Ta2ZrTiSi4 (Pm)

Ta2ZrTiSi4 was built from Hf2ZrTiSi4 (Pm; itself made from TiSi by substitution) by replacing Hf by Ta.

Method
VASP relaxed the cell in r2SCAN, with PBE PAW potentials (Si, Ti_sv, Zr_sv, Ta_pv), a 500 eV cutoff, Gaussian smearing of 0.1 eV. A copy was also relaxed with PBEsol (VASP) and the machine-learned potential PET-OMAD-S.

Computing times, on virtual CPUs of a shared Intel Xeon server
Method | k-points | One run
r2SCAN (VASP) | 8×10×6 | not given
r2SCAN (GPAW) | 8×10×6 | 7.9 min on 8 CPUs
PBEsol (VASP) | 8×10×6 | not given
MS2 (VASP) | 8×10×6 | not given
PET-OMAD-S | n/a | under 1 s on 1 CPU
One run is the wall time to compute the 8-atom cell from scratch, at fixed geometry with those k-points, plus any analysis of its bands, orbitals and charges, which differs between methods.

The density of states is a broadened average over interpolated bands, and can be 20% or more from the value at the Fermi level itself.

Structure
data_Ta2ZrTiSi4
_symmetry_space_group_name_H-M 'Pm'
_symmetry_Int_Tables_number 6
_cell_length_a 5.069
_cell_length_b 3.738
_cell_length_c 6.584
_cell_angle_alpha 90
_cell_angle_beta 90.72
_cell_angle_gamma 90
loop_
_atom_site_label
_atom_site_fract_x
_atom_site_fract_y
_atom_site_fract_z
Si1 0.8641 0.5 0.4444
Si2 0.1346 0 0.5383
Si3 0.3582 0 0.0479
Si4 0.6428 0.5 0.9686
Ti1 0.8731 0 0.1754
Zr1 0.6282 0 0.6767
Ta1 0.3732 0.5 0.3237
Ta2 0.1259 0.5 0.8252

Properties
Formation energy (eV/atom): r2SCAN gives −0.653, PBEsol gives −0.706, PET-OMAD-S gives −0.739
Volume per atom (Å³): r2SCAN gives 15.59, PBEsol gives 15.39, PET-OMAD-S gives 15.38
Bulk modulus (GPa): PET-OMAD-S gives 165
Density of states at E_F (states/eV per atom): r2SCAN gives 0.45, PBEsol gives 0.48

It has no band gap in r2SCAN, and the states at the Fermi level are mainly Ta d and Ti d.

Stability
At 0 K, PET-OMAD-S finds no imaginary vibration in a supercell of 64 atoms.